Relaxed structures: GaAl5P6

One point defect at a time was put into GaAl5P6: P vacancy (next to 3 Al and 1 Ga); Al-on-P antisite (next to 3 Al and 1 Ga); P interstitial. The perfect cell has 24 atoms. Its lattice was held, and the atoms relaxed.

A neutral P vacancy (next to 3 Al and 1 Ga) in GaAl5P6 (C222), 24-atom cell, relaxed in PBE (VASP):
23
Lattice="5.506 0 5.5059 -5.506 0 5.5059 2.753 -8.2584 0" pbc="T T T"
Ga 0.038 -0.024 0.039
P 1.36 -6.925 1.38
P 1.424 -1.299 1.511
Al 0.005 -2.801 2.717
Al 5.527 -8.075 2.923
Al 2.717 -5.624 2.866
P -1.37 -6.888 4.133
P -1.413 -1.44 4.101
P 1.365 -4.16 4.163
P 4.131 -1.356 4.157
Ga 2.75 -8.076 5.272
Al 5.552 -5.622 5.326
Al 2.752 -2.755 5.513
Al -0.026 -5.515 5.551
Al -2.755 -2.739 5.607
P 4.181 -4.212 6.772
P 1.318 -1.321 6.774
P 1.379 -6.863 6.899
P -1.412 -4.197 6.985
Al 2.783 -5.489 8.24
Al -0.008 -2.706 8.225
Al 2.704 -0.056 8.236
P 1.407 -4.078 9.616

A neutral Al-on-P antisite (next to 3 Al and 1 Ga) in GaAl5P6 (C222), 24-atom cell, spin-polarized, relaxed in PBE (VASP):
24
Lattice="5.506 0 5.5059 -5.506 0 5.5059 2.753 -8.2584 0" pbc="T T T"
P 1.366 -1.424 1.341
P 1.377 -6.899 1.383
Al 2.67 -5.367 2.666
Al -0.038 -2.701 2.781
P -1.374 -6.882 4.13
Al 4.124 -6.877 4.095
P 1.326 -4.082 4.134
P 4.168 -1.435 4.142
P -1.406 -1.335 4.132
Al -0.011 -5.507 5.5
Al 2.743 -2.758 5.515
Al -2.752 -2.745 5.451
Ga -5.497 -0.003 5.498
Al 5.579 -5.405 5.608
Ga -0.014 -0.059 5.574
P -1.373 -4.081 6.831
P 1.366 -6.874 6.889
P 4.113 -4.101 6.928
P 1.382 -1.417 6.933
Al -2.658 -0.142 8.174
Al 5.491 -8.248 8.264
Al 2.76 -5.532 8.264
Al 0.021 -2.807 8.279
P 1.41 -4.161 9.629

A neutral P interstitial in GaAl5P6 (C222), 24-atom cell, spin-polarized, relaxed in PBE (VASP):
25
Lattice="5.506 0 5.5059 -5.506 0 5.5059 2.753 -8.2584 0" pbc="T T T"
Ga 2.721 -8.246 0.029
P 1.349 -6.951 1.432
P 1.338 -1.345 1.385
Al 2.702 -5.457 2.691
Al -0.061 -2.715 2.713
Al -0.086 -8.161 2.863
P 4.13 -6.785 4.037
P 1.291 -4.13 4.066
P -1.438 -1.338 4.12
P -1.44 -6.767 4.236
P 4.079 -1.341 4.152
Ga 2.55 -7.97 5.287
Al 2.882 -2.97 5.34
Al -2.811 -2.692 5.521
Al 5.526 -5.61 5.564
Al -0.119 -5.335 5.562
P 1.232 -6.709 6.866
P 4.182 -4.238 6.882
P -1.444 -3.975 6.933
P 2.009 -2.134 7.281
P 0.606 -0.531 7.255
Al -0.021 -8.225 8.217
Al 2.697 -5.473 8.277
Al -0.021 -2.773 8.394
P 1.34 -4.179 9.757
